Relaxed structures: Ba10CaLa

Biaxial strain was applied to Ba10CaLa in the (100) plane. Positive strain is tensile. Indices refer to the conventional cell of the ordered crystal (I4/mmm). On the tetragonal axes of the simpler crystal in which La and Ca aren't told apart, (100) is of the type {110}. The atoms and the rest of the lattice relaxed, so that the only stress is the imposed one.

Ba10CaLa (I4/mmm), relaxed in r2SCAN+SOC (our DFT code):
{"group": "I4/mmm", "cell": {"a": 6.893, "c": 30.225}, "sites": [["Ba", "4d", 0, 0.5, 0.25], ["Ba", "4e", 0, 0, 0.1625], ["Ba", "4e", 0, 0, 0.3388], ["Ba", "8g", 0, 0.5, 0.0738], ["Ca", "2a", 0, 0, 0], ["La", "2b", 0, 0, 0.5]]}

Ba10CaLa (I4/mmm), relaxed in mBEEF (VASP):
{"group": "I4/mmm", "cell": {"a": 6.878, "c": 31.25}, "sites": [["Ba", "4d", 0, 0.5, 0.25], ["Ba", "4e", 0, 0, 0.1617], ["Ba", "4e", 0, 0, 0.3399], ["Ba", "8g", 0, 0.5, 0.0722], ["Ca", "2a", 0, 0, 0], ["La", "2b", 0, 0, 0.5]]}

Ba10CaLa (I4/mmm), relaxed in HSE06 (our DFT code) (doubtful: it relaxed to a cell whose proportions differ from the given one's by over 8%):
{"group": "I4/mmm", "cell": {"a": 6.692, "c": 33.507}, "sites": [["Ba", "4d", 0, 0.5, 0.25], ["Ba", "4e", 0, 0, 0.1587], ["Ba", "4e", 0, 0, 0.3432], ["Ba", "8g", 0, 0.5, 0.0691], ["Ca", "2a", 0, 0, 0], ["La", "2b", 0, 0, 0.5]]}

Ba10CaLa (I4/mmm), -2% biaxial strain in the (100) plane, relaxed in r2SCAN (our DFT code):
{"group": "Immm", "cell": {"a": 6.753, "b": 6.947, "c": 29.621}, "sites": [["Ba", "4i", 0, 0, 0.0748], ["Ba", "4i", 0, 0, 0.25], ["Ba", "4i", 0, 0, 0.4256], ["Ba", "4j", 0, 0.5, 0.1618], ["Ba", "4j", 0, 0.5, 0.3371], ["Ca", "2b", 0, 0.5, 0.5], ["La", "2d", 0, 0.5, 0]]}

Ba10CaLa (I4/mmm), -2% biaxial strain in the (100) plane, relaxed in PBEsol (our DFT code):
{"group": "Immm", "cell": {"a": 6.494, "b": 6.673, "c": 28.732}, "sites": [["Ba", "4i", 0, 0, 0.0745], ["Ba", "4i", 0, 0, 0.2501], ["Ba", "4i", 0, 0, 0.4258], ["Ba", "4j", 0, 0.5, 0.1608], ["Ba", "4j", 0, 0.5, 0.3373], ["Ca", "2b", 0, 0.5, 0.5], ["La", "2d", 0, 0.5, 0]]}

Ba10CaLa (I4/mmm), -2% biaxial strain in the (100) plane, relaxed in HSE06 (our DFT code):
{"group": "Immm", "cell": {"a": 6.559, "b": 6.775, "c": 32.812}, "sites": [["Ba", "4i", 0, 0, 0.0701], ["Ba", "4i", 0, 0, 0.25], ["Ba", "4i", 0, 0, 0.4304], ["Ba", "4j", 0, 0.5, 0.1574], ["Ba", "4j", 0, 0.5, 0.3408], ["Ca", "2b", 0, 0.5, 0.5], ["La", "2d", 0, 0.5, 0]]}

Ba10CaLa (I4/mmm), -1% biaxial strain in the (100) plane, relaxed in r2SCAN (our DFT code):
{"group": "Immm", "cell": {"a": 6.822, "b": 6.92, "c": 29.923}, "sites": [["Ba", "4i", 0, 0, 0.0743], ["Ba", "4i", 0, 0, 0.25], ["Ba", "4i", 0, 0, 0.4259], ["Ba", "4j", 0, 0.5, 0.1615], ["Ba", "4j", 0, 0.5, 0.3373], ["Ca", "2b", 0, 0.5, 0.5], ["La", "2d", 0, 0.5, 0]]}

Ba10CaLa (I4/mmm), -1% biaxial strain in the (100) plane, relaxed in PBEsol (our DFT code):
{"group": "Immm", "cell": {"a": 6.56, "b": 6.65, "c": 29.025}, "sites": [["Ba", "4i", 0, 0, 0.074], ["Ba", "4i", 0, 0, 0.25], ["Ba", "4i", 0, 0, 0.4261], ["Ba", "4j", 0, 0.5, 0.1606], ["Ba", "4j", 0, 0.5, 0.3376], ["Ca", "2b", 0, 0.5, 0.5], ["La", "2d", 0, 0.5, 0]]}

Ba10CaLa (I4/mmm), -1% biaxial strain in the (100) plane, relaxed in HSE06 (our DFT code):
{"group": "Immm", "cell": {"a": 6.626, "b": 6.735, "c": 33.147}, "sites": [["Ba", "4i", 0, 0, 0.0696], ["Ba", "4i", 0, 0, 0.25], ["Ba", "4i", 0, 0, 0.4307], ["Ba", "4j", 0, 0.5, 0.1571], ["Ba", "4j", 0, 0.5, 0.341], ["Ca", "2b", 0, 0.5, 0.5], ["La", "2d", 0, 0.5, 0]]}

Ba10CaLa (I4/mmm), +1% biaxial strain in the (100) plane, relaxed in r2SCAN (our DFT code):
{"group": "Immm", "cell": {"a": 6.861, "b": 6.96, "c": 30.528}, "sites": [["Ba", "4i", 0, 0, 0.0736], ["Ba", "4i", 0, 0, 0.25], ["Ba", "4i", 0, 0, 0.4266], ["Ba", "4j", 0, 0.5, 0.161], ["Ba", "4j", 0, 0.5, 0.3378], ["Ca", "2b", 0, 0.5, 0.5], ["La", "2d", 0, 0.5, 0]]}

Ba10CaLa (I4/mmm), +1% biaxial strain in the (100) plane, relaxed in PBEsol (our DFT code):
{"group": "Immm", "cell": {"a": 6.601, "b": 6.692, "c": 29.611}, "sites": [["Ba", "4i", 0, 0, 0.0733], ["Ba", "4i", 0, 0, 0.25], ["Ba", "4i", 0, 0, 0.4269], ["Ba", "4j", 0, 0.5, 0.1601], ["Ba", "4j", 0, 0.5, 0.338], ["Ca", "2b", 0, 0.5, 0.5], ["La", "2d", 0, 0.5, 0]]}

Ba10CaLa (I4/mmm), +1% biaxial strain in the (100) plane, relaxed in HSE06 (our DFT code):
{"group": "Immm", "cell": {"a": 6.649, "b": 6.76, "c": 33.816}, "sites": [["Ba", "4i", 0, 0, 0.0689], ["Ba", "4i", 0, 0, 0.25], ["Ba", "4i", 0, 0, 0.4314], ["Ba", "4j", 0, 0.5, 0.1566], ["Ba", "4j", 0, 0.5, 0.3414], ["Ca", "2b", 0, 0.5, 0.5], ["La", "2d", 0, 0.5, 0]]}

Ba10CaLa (I4/mmm), +2% biaxial strain in the (100) plane, relaxed in r2SCAN (our DFT code):
{"group": "Immm", "cell": {"a": 6.83, "b": 7.029, "c": 30.83}, "sites": [["Ba", "4i", 0, 0, 0.0733], ["Ba", "4i", 0, 0, 0.25], ["Ba", "4i", 0, 0, 0.4271], ["Ba", "4j", 0, 0.5, 0.1606], ["Ba", "4j", 0, 0.5, 0.338], ["Ca", "2b", 0, 0.5, 0.5], ["La", "2d", 0, 0.5, 0]]}

Ba10CaLa (I4/mmm), +2% biaxial strain in the (100) plane, relaxed in PBEsol (our DFT code):
{"group": "Immm", "cell": {"a": 6.575, "b": 6.759, "c": 29.904}, "sites": [["Ba", "4i", 0, 0, 0.073], ["Ba", "4i", 0, 0, 0.25], ["Ba", "4i", 0, 0, 0.4273], ["Ba", "4j", 0, 0.5, 0.1598], ["Ba", "4j", 0, 0.5, 0.3382], ["Ca", "2b", 0, 0.5, 0.5], ["La", "2d", 0, 0.5, 0]]}

Ba10CaLa (I4/mmm), +2% biaxial strain in the (100) plane, relaxed in r2SCAN+SOC (our DFT code):
{"group": "Immm", "cell": {"a": 6.83, "b": 7.03, "c": 30.835}, "sites": [["Ba", "4i", 0, 0, 0.0733], ["Ba", "4i", 0, 0, 0.25], ["Ba", "4i", 0, 0, 0.4271], ["Ba", "4j", 0, 0.5, 0.1605], ["Ba", "4j", 0, 0.5, 0.338], ["Ca", "2b", 0, 0.5, 0.5], ["La", "2d", 0, 0.5, 0]]}

Ba10CaLa (I4/mmm), +2% biaxial strain in the (100) plane, relaxed in mBEEF (VASP):
{"group": "Immm", "cell": {"a": 6.801, "b": 7.011, "c": 31.935}, "sites": [["Ba", "4i", 0, 0, 0.0715], ["Ba", "4i", 0, 0, 0.25], ["Ba", "4i", 0, 0, 0.429], ["Ba", "4j", 0, 0.5, 0.1591], ["Ba", "4j", 0, 0.5, 0.3391], ["Ca", "2b", 0, 0.5, 0.5], ["La", "2d", 0, 0.5, 0]]}

Ba10CaLa (I4/mmm), +2% biaxial strain in the (100) plane, relaxed in HSE06 (our DFT code):
{"group": "Immm", "cell": {"a": 6.602, "b": 6.827, "c": 34.151}, "sites": [["Ba", "4i", 0, 0, 0.0687], ["Ba", "4i", 0, 0, 0.2499], ["Ba", "4i", 0, 0, 0.4318], ["Ba", "4j", 0, 0.5, 0.1564], ["Ba", "4j", 0, 0.5, 0.3415], ["Ca", "2b", 0, 0.5, 0.5], ["La", "2d", 0, 0.5, 0]]}

Ba10CaLa (I4/mmm), +2% biaxial strain in the (100) plane, other dimensions held, relaxed in r2SCAN (our DFT code):
{"group": "Immm", "cell": {"a": 6.891, "b": 7.029, "c": 30.83}, "sites": [["Ba", "4i", 0, 0, 0.0732], ["Ba", "4i", 0, 0, 0.25], ["Ba", "4i", 0, 0, 0.427], ["Ba", "4j", 0, 0.5, 0.1606], ["Ba", "4j", 0, 0.5, 0.338], ["Ca", "2b", 0, 0.5, 0.5], ["La", "2d", 0, 0.5, 0]]}

Ba10CaLa (I4/mmm), +2% biaxial strain in the (100) plane, other dimensions held, relaxed in PBEsol (our DFT code):
{"group": "Immm", "cell": {"a": 6.626, "b": 6.759, "c": 29.904}, "sites": [["Ba", "4i", 0, 0, 0.0729], ["Ba", "4i", 0, 0, 0.25], ["Ba", "4i", 0, 0, 0.4273], ["Ba", "4j", 0, 0.5, 0.1598], ["Ba", "4j", 0, 0.5, 0.3382], ["Ca", "2b", 0, 0.5, 0.5], ["La", "2d", 0, 0.5, 0]]}

Ba10CaLa (I4/mmm), +2% biaxial strain in the (100) plane, other dimensions held, relaxed in HSE06 (our DFT code):
{"group": "Immm", "cell": {"a": 6.693, "b": 6.827, "c": 34.151}, "sites": [["Ba", "4i", 0, 0, 0.0685], ["Ba", "4i", 0, 0, 0.25], ["Ba", "4i", 0, 0, 0.4318], ["Ba", "4j", 0, 0.5, 0.1563], ["Ba", "4j", 0, 0.5, 0.3416], ["Ca", "2b", 0, 0.5, 0.5], ["La", "2d", 0, 0.5, 0]]}
